Orthorhombic CoPt2Cu2Al from first principles

The starting structure is that of Al2Cu (I4/mcm), with 1/2 of the Al replaced by Pt and 1/4 of the Al replaced by Co in one ordered arrangement.

VASP relaxed the cell in PBEsol, with PBE PAW potentials (Al, Co, Cu, Pt), a 500 eV cutoff, Gaussian smearing of 0.1 eV. That geometry also served for r2SCAN (VASP). A copy was also relaxed with the machine-learned potential PET-OMat-S.

Computing times, on virtual CPUs of a shared Intel Xeon server
Method | k-points | One run
PBEsol (VASP) | 11×11×11 | not given
r2SCAN (VASP) | 11×11×11 | not given
PET-OMat-S | n/a | 1 s on 1 CPU
PBEsol+DMFT (w2dynamics) | 10×10×10 | 7.9 min on 8 CPUs
One run is the wall time to compute the 6-atom cell from scratch, at fixed geometry with those k-points, plus any analysis of its bands, orbitals and charges, which differs between methods. DMFT's k-points and times are for primitive cells, which can have fewer atoms, and one run covers its bands and all the iterations of its loop.

A machine-learned potential finds that this structure, once disturbed, distorts and gains at least 273 meV per atom. The density of states is a broadened average over interpolated bands, and can be 20% or more from the value at the Fermi level itself. Bulk CoPt2Cu2Al was computed with parallel spins. At its relaxed geometry under PBEsol, the lower of two antiparallel starts ends within 15 meV per magnetic atom, so the true order is left open. A review of the runs doubts the spin moment per atom, density of states and formation energy from r2SCAN (VASP), as the run may have ended in a false, metastable or unconverged electronic or spin state.

Property | PBEsol | PET-OMat-S | r2SCAN
Formation energy (eV/atom) | −0.031 | −0.053 | n/a
Spin moment per atom (μB) | 0.20 | n/a | 0.30
Volume per atom (Å³) | 13.34 | 13.94 | n/a
Density of states at E_F (states/eV per atom) | 0.85 | n/a | 0.79

It has no band gap in PBEsol, and the states at the Fermi level are mainly Co d and Pt d. Dynamical mean-field theory (PBEsol+DMFT in w2dynamics; U = 7.3 eV and J = 0.88 eV on Co d) describes the paramagnet at 600 K. Such results depend on U and J. The paramagnet is a Fermi liquid. It has a mass enhancement of 1.8 and unscreened d moments of up to 0.9 μB.

At 0 K, PET-OMat-S finds it unstable, with imaginary vibration at the zone centre (down to 104i cm⁻¹).

The crystal is orthorhombic (Fmm2). Its primitive cell in extended XYZ format, in Å:
6
Lattice="0 3.8524 4.4308 2.3453 0 4.4308 2.3453 3.8524 0" pbc="T T T"
Al 2.345 3.852 5.584
Co 2.345 3.852 3.266
Cu 1.173 1.926 2.232
Cu 3.518 5.779 6.663
Pt 2.345 6.411 4.42
Pt 2.345 1.293 4.42